Relaxed structures: Al8AsSb7

In Al8AsSb7, one Al atom in 32 (site 6 of 8) was replaced by B, Ge or Cd. All runs used one cell of 64 atoms, in which the atoms and the lattice relaxed.

Al8AsSb7 (P3m1), relaxed in r2SCAN:
{"group": "P3m1", "cell": {"a": 4.314, "c": 28.419}, "sites": [["Al", "1a", 0, 0, 0.1275], ["Al", "1a", 0, 0, 0.381], ["Al", "1a", 0, 0, 0.6205], ["Al", "1a", 0, 0, 0.874], ["Al", "1c", "2/3", "1/3", 0.0007], ["Al", "1c", "2/3", "1/3", 0.2542], ["Al", "1c", "2/3", "1/3", 0.4934], ["Al", "1c", "2/3", "1/3", 0.7472], ["As", "1c", "2/3", "1/3", 0.406], ["Sb", "1a", 0, 0, 0.0332], ["Sb", "1a", 0, 0, 0.2867], ["Sb", "1a", 0, 0, 0.5263], ["Sb", "1a", 0, 0, 0.7797], ["Sb", "1c", "2/3", "1/3", 0.1599], ["Sb", "1c", "2/3", "1/3", 0.653], ["Sb", "1c", "2/3", "1/3", 0.9065]]}

Al8AsSb7 (P3m1), relaxed in PBEsol:
{"group": "P3m1", "cell": {"a": 4.302, "c": 28.299}, "sites": [["Al", "1b", "1/3", "2/3", 0.0008], ["Al", "1b", "1/3", "2/3", 0.2543], ["Al", "1b", "1/3", "2/3", 0.4933], ["Al", "1b", "1/3", "2/3", 0.7472], ["Al", "1c", "2/3", "1/3", 0.1275], ["Al", "1c", "2/3", "1/3", 0.3812], ["Al", "1c", "2/3", "1/3", 0.6205], ["Al", "1c", "2/3", "1/3", 0.874], ["As", "1b", "1/3", "2/3", 0.4058], ["Sb", "1b", "1/3", "2/3", 0.16], ["Sb", "1b", "1/3", "2/3", 0.6529], ["Sb", "1b", "1/3", "2/3", 0.9065], ["Sb", "1c", "2/3", "1/3", 0.0332], ["Sb", "1c", "2/3", "1/3", 0.2868], ["Sb", "1c", "2/3", "1/3", 0.5262], ["Sb", "1c", "2/3", "1/3", 0.7797]]}

B substituting for Al (site 6 of 8) in Al8AsSb7 (P3m1), 1 in 32, relaxed in r2SCAN:
{"group": "P3m1", "cell": {"a": 8.589, "c": 28.302}, "sites": [["Al", "1a", 0, 0, 0.2525], ["Al", "1a", 0, 0, 0.7454], ["Al", "1a", 0, 0, 0.9994], ["Al", "1c", "2/3", "1/3", 0.1276], ["Al", "1c", "2/3", "1/3", 0.3799], ["Al", "1c", "2/3", "1/3", 0.6184], ["Al", "1c", "2/3", "1/3", 0.8711], ["Al", "3d", 0.0012, 0.5006, 0.255], ["Al", "3d", 0.0015, 0.5007, 0.7439], ["Al", "3d", 0.1636, 0.3272, 0.3826], ["Al", "3d", 0.1651, 0.3301, 0.6159], ["Al", "3d", 0.167, 0.334, 0.872], ["Al", "3d", 0.167, 0.334, 0.1266], ["Al", "3d", 0.5004, 0.0007, 0.9993], ["Al", "3d", 0.5006, 0.0012, 0.5066], ["As", "1a", 0, 0, 0.5836], ["As", "3d", 0.5002, 0.0005, 0.5937], ["B", "1a", 0, 0, 0.5071], ["Sb", "1a", 0, 0, 0.094], ["Sb", "1a", 0, 0, 0.3465], ["Sb", "1a", 0, 0, 0.8397], ["Sb", "1c", "2/3", "1/3", 0.2225], ["Sb", "1c", "2/3", "1/3", 0.4737], ["Sb", "1c", "2/3", "1/3", 0.7126], ["Sb", "1c", "2/3", "1/3", 0.9658], ["Sb", "3d", 0.0009, 0.5004, 0.8386], ["Sb", "3d", 0.0033, 0.5016, 0.3498], ["Sb", "3d", 0.1516, 0.3033, 0.4776], ["Sb", "3d", 0.1652, 0.3304, 0.7109], ["Sb", "3d", 0.1668, 0.3336, 0.9665], ["Sb", "3d", 0.1673, 0.3347, 0.2211], ["Sb", "3d", 0.5005, 0.001, 0.0939]]}

B substituting for Al (site 6 of 8) in Al8AsSb7 (P3m1), 1 in 32, relaxed in PBEsol:
{"group": "P3m1", "cell": {"a": 8.564, "c": 28.178}, "sites": [["Al", "1a", 0, 0, 0.2522], ["Al", "1a", 0, 0, 0.7456], ["Al", "1a", 0, 0, 0.9994], ["Al", "1c", "2/3", "1/3", 0.128], ["Al", "1c", "2/3", "1/3", 0.3797], ["Al", "1c", "2/3", "1/3", 0.6181], ["Al", "1c", "2/3", "1/3", 0.8707], ["Al", "3d", 0.0015, 0.5007, 0.2553], ["Al", "3d", 0.0019, 0.5009, 0.7435], ["Al", "3d", 0.1632, 0.3264, 0.383], ["Al", "3d", 0.1647, 0.3295, 0.6155], ["Al", "3d", 0.1671, 0.3343, 0.1265], ["Al", "3d", 0.1672, 0.3343, 0.8719], ["Al", "3d", 0.5005, 0.0009, 0.5065], ["Al", "3d", 0.5005, 0.001, 0.9992], ["As", "1a", 0, 0, 0.5831], ["As", "3d", 0.5002, 0.0003, 0.5939], ["B", "1a", 0, 0, 0.5071], ["Sb", "1a", 0, 0, 0.0941], ["Sb", "1a", 0, 0, 0.3463], ["Sb", "1a", 0, 0, 0.8399], ["Sb", "1c", "2/3", "1/3", 0.2229], ["Sb", "1c", "2/3", "1/3", 0.4736], ["Sb", "1c", "2/3", "1/3", 0.7124], ["Sb", "1c", "2/3", "1/3", 0.9655], ["Sb", "3d", 0.001, 0.5005, 0.8383], ["Sb", "3d", 0.004, 0.502, 0.3502], ["Sb", "3d", 0.1505, 0.301, 0.4781], ["Sb", "3d", 0.1649, 0.3298, 0.7105], ["Sb", "3d", 0.1668, 0.3337, 0.9666], ["Sb", "3d", 0.1676, 0.3351, 0.2211], ["Sb", "3d", 0.5007, 0.0014, 0.0939]]}

Ge substituting for Al (site 6 of 8) in Al8AsSb7 (P3m1), 1 in 32, spin-polarized, relaxed in r2SCAN:
{"group": "P3m1", "cell": {"a": 8.644, "c": 28.372}, "sites": [["Al", "1a", 0, 0, 0.2532], ["Al", "1a", 0, 0, 0.7455], ["Al", "1a", 0, 0, 0.9991], ["Al", "1c", "2/3", "1/3", 0.1258], ["Al", "1c", "2/3", "1/3", 0.3795], ["Al", "1c", "2/3", "1/3", 0.6192], ["Al", "1c", "2/3", "1/3", 0.8721], ["Al", "3d", 0.0005, 0.5003, 0.7453], ["Al", "3d", 0.1666, 0.3332, 0.126], ["Al", "3d", 0.1667, 0.3334, 0.8723], ["Al", "3d", 0.1671, 0.3341, 0.618], ["Al", "3d", 0.1672, 0.3344, 0.3796], ["Al", "3d", 0.5, 0, 0.9991], ["Al", "3d", 0.5001, 0.0001, 0.2527], ["Al", "3d", 0.5016, 0.0032, 0.5082], ["As", "1a", 0, 0, 0.5939], ["As", "3d", 0.5002, 0.0004, 0.5949], ["Ge", "1a", 0, 0, 0.5049], ["Sb", "1a", 0, 0, 0.0936], ["Sb", "1a", 0, 0, 0.348], ["Sb", "1a", 0, 0, 0.84], ["Sb", "1c", "2/3", "1/3", 0.2203], ["Sb", "1c", "2/3", "1/3", 0.4739], ["Sb", "1c", "2/3", "1/3", 0.7136], ["Sb", "1c", "2/3", "1/3", 0.9666], ["Sb", "3d", 0.0001, 0.5001, 0.0936], ["Sb", "3d", 0.0003, 0.5001, 0.8398], ["Sb", "3d", 0.1663, 0.3326, 0.7128], ["Sb", "3d", 0.1665, 0.333, 0.2205], ["Sb", "3d", 0.1667, 0.3334, 0.9667], ["Sb", "3d", 0.1711, 0.3422, 0.474], ["Sb", "3d", 0.5002, 0.0003, 0.3472]]}

Ge substituting for Al (site 6 of 8) in Al8AsSb7 (P3m1), 1 in 32, spin-polarized, relaxed in PBEsol:
{"group": "P3m1", "cell": {"a": 8.62, "c": 28.24}, "sites": [["Al", "1a", 0, 0, 0.2534], ["Al", "1a", 0, 0, 0.7454], ["Al", "1a", 0, 0, 0.999], ["Al", "1c", "2/3", "1/3", 0.1258], ["Al", "1c", "2/3", "1/3", 0.3795], ["Al", "1c", "2/3", "1/3", 0.6191], ["Al", "1c", "2/3", "1/3", 0.8718], ["Al", "3d", 0.0009, 0.5004, 0.745], ["Al", "3d", 0.1666, 0.3331, 0.126], ["Al", "3d", 0.1668, 0.3335, 0.8721], ["Al", "3d", 0.1669, 0.3337, 0.6176], ["Al", "3d", 0.1672, 0.3345, 0.3797], ["Al", "3d", 0.5, 0.0001, 0.2527], ["Al", "3d", 0.5, 0.0001, 0.999], ["Al", "3d", 0.5019, 0.0038, 0.5085], ["As", "1a", 0, 0, 0.5937], ["As", "3d", 0.5003, 0.0005, 0.5954], ["Ge", "1a", 0, 0, 0.5046], ["Sb", "1a", 0, 0, 0.0935], ["Sb", "1a", 0, 0, 0.3482], ["Sb", "1a", 0, 0, 0.8399], ["Sb", "1c", "2/3", "1/3", 0.2204], ["Sb", "1c", "2/3", "1/3", 0.4739], ["Sb", "1c", "2/3", "1/3", 0.7136], ["Sb", "1c", "2/3", "1/3", 0.9665], ["Sb", "3d", 0.0001, 0.5, 0.0936], ["Sb", "3d", 0.0004, 0.5002, 0.8396], ["Sb", "3d", 0.1661, 0.3323, 0.7125], ["Sb", "3d", 0.1665, 0.3329, 0.2206], ["Sb", "3d", 0.1667, 0.3334, 0.9667], ["Sb", "3d", 0.1711, 0.3422, 0.4744], ["Sb", "3d", 0.5001, 0.0002, 0.3473]]}

Cd substituting for Al (site 6 of 8) in Al8AsSb7 (P3m1), 1 in 32, spin-polarized, relaxed in r2SCAN:
{"group": "P3m1", "cell": {"a": 8.627, "c": 28.54}, "sites": [["Al", "1a", 0, 0, 0.2529], ["Al", "1a", 0, 0, 0.7459], ["Al", "1a", 0, 0, 0.9992], ["Al", "1c", "2/3", "1/3", 0.1249], ["Al", "1c", "2/3", "1/3", 0.3792], ["Al", "1c", "2/3", "1/3", 0.6193], ["Al", "1c", "2/3", "1/3", 0.8734], ["Al", "3d", 0.0003, 0.5002, 0.5074], ["Al", "3d", 0.0005, 0.5002, 0.9992], ["Al", "3d", 0.1659, 0.3317, 0.6207], ["Al", "3d", 0.1664, 0.3328, 0.8728], ["Al", "3d", 0.1665, 0.333, 0.1256], ["Al", "3d", 0.1685, 0.337, 0.3783], ["Al", "3d", 0.5003, 0.0007, 0.747], ["Al", "3d", 0.5004, 0.0009, 0.2515], ["As", "1a", 0, 0, 0.5998], ["As", "3d", 0.0004, 0.5002, 0.5944], ["Cd", "1a", 0, 0, 0.5087], ["Sb", "1a", 0, 0, 0.0931], ["Sb", "1a", 0, 0, 0.3471], ["Sb", "1a", 0, 0, 0.8401], ["Sb", "1c", "2/3", "1/3", 0.2187], ["Sb", "1c", "2/3", "1/3", 0.4733], ["Sb", "1c", "2/3", "1/3", 0.7137], ["Sb", "1c", "2/3", "1/3", 0.9673], ["Sb", "3d", 0.0006, 0.5003, 0.0931], ["Sb", "3d", 0.1663, 0.3326, 0.2196], ["Sb", "3d", 0.1666, 0.3332, 0.9668], ["Sb", "3d", 0.1677, 0.3354, 0.7146], ["Sb", "3d", 0.1724, 0.3448, 0.4712], ["Sb", "3d", 0.5003, 0.0006, 0.8409], ["Sb", "3d", 0.5009, 0.0018, 0.3452]]}

Cd substituting for Al (site 6 of 8) in Al8AsSb7 (P3m1), 1 in 32, spin-polarized, relaxed in PBEsol:
{"group": "P3m1", "cell": {"a": 8.6, "c": 28.42}, "sites": [["Al", "1a", 0, 0, 0.2532], ["Al", "1a", 0, 0, 0.7454], ["Al", "1a", 0, 0, 0.9992], ["Al", "1c", "2/3", "1/3", 0.1249], ["Al", "1c", "2/3", "1/3", 0.3795], ["Al", "1c", "2/3", "1/3", 0.6189], ["Al", "1c", "2/3", "1/3", 0.8734], ["Al", "3d", 0.0006, 0.5003, 0.9992], ["Al", "3d", 0.0011, 0.5005, 0.5072], ["Al", "3d", 0.1661, 0.3322, 0.6203], ["Al", "3d", 0.1663, 0.3326, 0.8726], ["Al", "3d", 0.1665, 0.3329, 0.1258], ["Al", "3d", 0.1685, 0.337, 0.3785], ["Al", "3d", 0.5005, 0.0009, 0.7468], ["Al", "3d", 0.5005, 0.0009, 0.2516], ["As", "1a", 0, 0, 0.5999], ["As", "3d", 0.0005, 0.5003, 0.5945], ["Cd", "1a", 0, 0, 0.509], ["Sb", "1a", 0, 0, 0.0931], ["Sb", "1a", 0, 0, 0.3473], ["Sb", "1a", 0, 0, 0.8397], ["Sb", "1c", "2/3", "1/3", 0.2187], ["Sb", "1c", "2/3", "1/3", 0.4736], ["Sb", "1c", "2/3", "1/3", 0.7134], ["Sb", "1c", "2/3", "1/3", 0.9673], ["Sb", "3d", 0.0008, 0.5004, 0.0931], ["Sb", "3d", 0.1662, 0.3325, 0.2197], ["Sb", "3d", 0.1665, 0.3331, 0.9666], ["Sb", "3d", 0.1678, 0.3357, 0.7144], ["Sb", "3d", 0.1712, 0.3424, 0.4715], ["Sb", "3d", 0.5003, 0.0007, 0.8408], ["Sb", "3d", 0.5009, 0.0019, 0.3453]]}
